Relaxed structures: BaHg2As2

A uniaxial stress strained BaHg2As2 along [110]. Positive strain is tensile. Indices refer to the conventional cell of the ordered crystal (I4/mmm). The atoms and the rest of the lattice relaxed, so that the only stress is the imposed one.

BaHg2As2 (I4/mmm), -2.4% uniaxial strain along [110], relaxed in PBEsol (Quantum ESPRESSO):
{"group": "Fmmm", "cell": {"a": 6.269, "b": 6.435, "c": 12.503}, "sites": [["As", "8i", 0, 0, 0.3933], ["Ba", "4a", 0, 0, 0], ["Hg", "8f", 0.25, 0.25, 0.25]]}

BaHg2As2 (I4/mmm), -1.2% uniaxial strain along [110], relaxed in PBEsol (Quantum ESPRESSO):
{"group": "Fmmm", "cell": {"a": 6.346, "b": 6.424, "c": 12.429}, "sites": [["As", "8i", 0, 0, 0.3932], ["Ba", "4a", 0, 0, 0], ["Hg", "8f", 0.25, 0.25, 0.25]]}

BaHg2As2 (I4/mmm), +1.2% uniaxial strain along [110], relaxed in PBEsol (Quantum ESPRESSO):
{"group": "Fmmm", "cell": {"a": 6.414, "b": 6.5, "c": 12.261}, "sites": [["As", "8i", 0, 0, 0.3927], ["Ba", "4a", 0, 0, 0], ["Hg", "8f", 0.25, 0.25, 0.25]]}

BaHg2As2 (I4/mmm), +2.4% uniaxial strain along [110], relaxed in PBEsol (Quantum ESPRESSO):
{"group": "Fmmm", "cell": {"a": 6.404, "b": 6.577, "c": 12.19}, "sites": [["As", "8i", 0, 0, 0.3923], ["Ba", "4a", 0, 0, 0], ["Hg", "8f", 0.25, 0.25, 0.25]]}

BaHg2As2 (I4/mmm), +2.4% uniaxial strain along [110], other dimensions held, relaxed in PBEsol (Quantum ESPRESSO):
{"group": "Fmmm", "cell": {"a": 6.423, "b": 6.577, "c": 12.336}, "sites": [["As", "8i", 0, 0, 0.3928], ["Ba", "4a", 0, 0, 0], ["Hg", "8f", 0.25, 0.25, 0.25]]}
